Relaxed structures: Rh2NiInB

In Rh2NiInB, one B atom in 6 was replaced by Al or Se. All runs used one cell of 30 atoms, in which the atoms and the lattice relaxed.

Rh2NiInB (P2/m), relaxed in r2SCAN:
{"group": "P2/m", "cell": {"a": 3.887, "b": 4.108, "c": 4.109, "beta": 90.01}, "sites": [["B", "1d", 0.5, 0, 0], ["In", "1f", 0, 0.5, 0.5], ["Ni", "1a", 0, 0, 0], ["Rh", "1e", 0.5, 0.5, 0], ["Rh", "1g", 0.5, 0, 0.5]]}

Rh2NiInB (P2/m), relaxed in PBEsol:
{"group": "P2/m", "cell": {"a": 3.878, "b": 4.088, "c": 4.089, "beta": 90.01}, "sites": [["B", "1d", 0.5, 0, 0], ["In", "1f", 0, 0.5, 0.5], ["Ni", "1a", 0, 0, 0], ["Rh", "1e", 0.5, 0.5, 0], ["Rh", "1g", 0.5, 0, 0.5]]}

Rh2NiInB (P2/m), relaxed in r2SCAN+SOC:
{"group": "P2/m", "cell": {"a": 3.888, "b": 4.108, "c": 4.108, "beta": 90.01}, "sites": [["B", "1d", 0.5, 0, 0], ["In", "1f", 0, 0.5, 0.5], ["Ni", "1a", 0, 0, 0], ["Rh", "1e", 0.5, 0.5, 0], ["Rh", "1g", 0.5, 0, 0.5]]}

Se substituting for B in Rh2NiInB (P2/m), 1 in 6, relaxed in r2SCAN:
30
Lattice="4.0839 4.1621 -3.9394 4.0839 -4.1621 -3.9394 -4.209 0 -8.0102" pbc="T T T"
Se 4.115 0.006 -14.569
Rh 1.871 0.006 -13.725
Ni -0.156 0.006 -11.9
Ni 3.842 0.006 -11.877
In 1.916 -2.02 -11.845
In 1.916 2.033 -11.845
Rh 6.019 0.006 -10.431
Rh -2.181 0.006 -9.862
B -0.11 0.006 -9.907
Rh 1.969 0.006 -9.904
B 4.049 0.006 -9.923
Rh -0.054 -2.006 -9.657
Rh -0.054 2.019 -9.657
Ni 7.057 0.006 -8.289
Ni 4.414 0.006 -7.973
In 2.116 -1.882 -7.918
Ni -0.222 0.006 -7.873
In 2.116 1.895 -7.918
Rh -0.039 -2.074 -6.033
Rh 2.036 0.006 -5.952
B 4.085 0.006 -5.964
Rh -0.039 2.087 -6.033
Rh 4.067 -2.081 -5.856
B -0.043 0.006 -5.931
Rh 4.067 2.093 -5.856
Rh -2.011 0.006 -5.553
Ni 0.131 0.006 -3.956
In 1.956 -1.881 -3.902
In 1.956 1.894 -3.902
B -0.062 0.006 -1.997

Se substituting for B in Rh2NiInB (P2/m), 1 in 6, relaxed in PBEsol:
30
Lattice="4.0582 4.1398 -3.936 4.0582 -4.1399 -3.936 -4.1606 -0.0001 -7.9807" pbc="T T T"
Se 4.138 0.006 -14.615
Rh 1.908 0.006 -13.718
Ni -0.106 0.006 -11.867
Ni 3.829 0.006 -11.868
In 1.93 -2.005 -11.815
In 1.93 2.018 -11.815
Rh 5.991 0.006 -10.457
B -0.097 0.006 -9.876
Rh 1.969 0.006 -9.888
B 4.04 0.006 -9.914
Rh -2.149 0.006 -9.787
Rh -0.048 -2.012 -9.654
Rh -0.048 2.024 -9.654
Ni 6.941 0.006 -8.289
Ni 4.347 0.006 -7.953
In 2.112 -1.854 -7.902
Ni -0.143 0.006 -7.853
In 2.112 1.866 -7.902
Rh -0.023 -2.062 -6.007
Rh -0.023 2.075 -6.007
B -0.04 0.006 -5.903
Rh 2.03 0.006 -5.919
B 4.072 0.006 -5.942
Rh 4.04 -2.069 -5.839
Rh 4.039 2.082 -5.839
Rh -2.002 0.006 -5.52
In 1.958 -1.857 -3.861
Ni 0.14 0.006 -3.935
In 1.958 1.869 -3.861
B -0.071 0.006 -1.974

Se substituting for B in Rh2NiInB (P2/m), 1 in 6, relaxed in r2SCAN+SOC:
30
Lattice="4.0841 4.1624 -3.9392 4.0841 -4.1624 -3.9392 -4.2088 0 -8.0095" pbc="T T T"
Se 4.117 0.006 -14.571
Rh 1.872 0.006 -13.725
Ni -0.154 0.006 -11.899
Ni 3.842 0.006 -11.876
In 1.918 -2.019 -11.844
In 1.918 2.032 -11.844
Rh 6.021 0.006 -10.433
Rh -2.181 0.006 -9.859
B -0.11 0.006 -9.906
Rh 1.969 0.006 -9.904
B 4.05 0.006 -9.922
Rh -0.053 -2.006 -9.657
Rh -0.053 2.019 -9.657
Ni 7.054 0.006 -8.289
Ni 4.415 0.006 -7.972
In 2.116 -1.881 -7.918
Ni -0.223 0.006 -7.873
In 2.116 1.894 -7.918
Rh -0.038 -2.075 -6.031
Rh 2.036 0.006 -5.951
B 4.086 0.006 -5.963
Rh -0.038 2.087 -6.031
Rh 4.066 -2.081 -5.855
B -0.043 0.006 -5.931
Rh 4.066 2.094 -5.855
Rh -2.012 0.006 -5.551
Ni 0.132 0.006 -3.956
In 1.956 -1.88 -3.901
In 1.956 1.893 -3.901
B -0.063 0.006 -1.997
